Relaxed structures: LaSn3

In LaSn3, one La atom in 8 was replaced by Sr, Y or Ce. All runs used one cell of 32 atoms, in which the atoms and the lattice relaxed.

LaSn3 (Pm-3m), relaxed in r2SCAN (VASP):
{"group": "Pm-3m", "cell": {"a": 4.802}, "sites": [["La", "1a", 0, 0, 0], ["Sn", "3c", 0, 0.5, 0.5]]}

Sr substituting for La in LaSn3 (Pm-3m), 1 in 8, relaxed in r2SCAN (VASP):
{"group": "Pm-3m", "cell": {"a": 9.614}, "sites": [["La", "1b", 0.5, 0.5, 0.5], ["La", "3c", 0, 0.5, 0.5], ["La", "3d", 0, 0, 0.5], ["Sn", "12i", 0, 0.2502, 0.2502], ["Sn", "12j", 0.25, 0.25, 0.5], ["Sr", "1a", 0, 0, 0]]}

Sr substituting for La in LaSn3 (Pm-3m), 1 in 8, relaxed in PBEsol (VASP):
{"group": "Pm-3m", "cell": {"a": 9.483}, "sites": [["La", "1b", 0.5, 0.5, 0.5], ["La", "3c", 0, 0.5, 0.5], ["La", "3d", 0, 0, 0.5], ["Sn", "12i", 0, 0.2502, 0.2502], ["Sn", "12j", 0.2501, 0.2501, 0.5], ["Sr", "1a", 0, 0, 0]]}

Y substituting for La in LaSn3 (Pm-3m), 1 in 8, relaxed in r2SCAN (VASP):
{"group": "Pm-3m", "cell": {"a": 9.579}, "sites": [["La", "1b", 0.5, 0.5, 0.5], ["La", "3c", 0, 0.5, 0.5], ["La", "3d", 0, 0, 0.5], ["Sn", "12i", 0, 0.2463, 0.2463], ["Sn", "12j", 0.2505, 0.2505, 0.5], ["Y", "1a", 0, 0, 0]]}

Y substituting for La in LaSn3 (Pm-3m), 1 in 8, relaxed in PBEsol (VASP):
{"group": "Pm-3m", "cell": {"a": 9.45}, "sites": [["La", "1b", 0.5, 0.5, 0.5], ["La", "3c", 0, 0.5, 0.5], ["La", "3d", 0, 0, 0.5], ["Sn", "12i", 0, 0.2469, 0.2469], ["Sn", "12j", 0.2503, 0.2503, 0.5], ["Y", "1a", 0, 0, 0]]}

Ce substituting for La in LaSn3 (Pm-3m), 1 in 8, relaxed in r2SCAN (VASP):
{"group": "Pm-3m", "cell": {"a": 9.578}, "sites": [["Ce", "1a", 0, 0, 0], ["La", "1b", 0.5, 0.5, 0.5], ["La", "3c", 0, 0.5, 0.5], ["La", "3d", 0, 0, 0.5], ["Sn", "12i", 0, 0.2474, 0.2474], ["Sn", "12j", 0.2499, 0.2499, 0.5]]}

Ce substituting for La in LaSn3 (Pm-3m), 1 in 8, relaxed in PBEsol (VASP):
{"group": "Pm-3m", "cell": {"a": 9.446}, "sites": [["Ce", "1a", 0, 0, 0], ["La", "1b", 0.5, 0.5, 0.5], ["La", "3c", 0, 0.5, 0.5], ["La", "3d", 0, 0, 0.5], ["Sn", "12i", 0, 0.2476, 0.2476], ["Sn", "12j", 0.2498, 0.2498, 0.5]]}
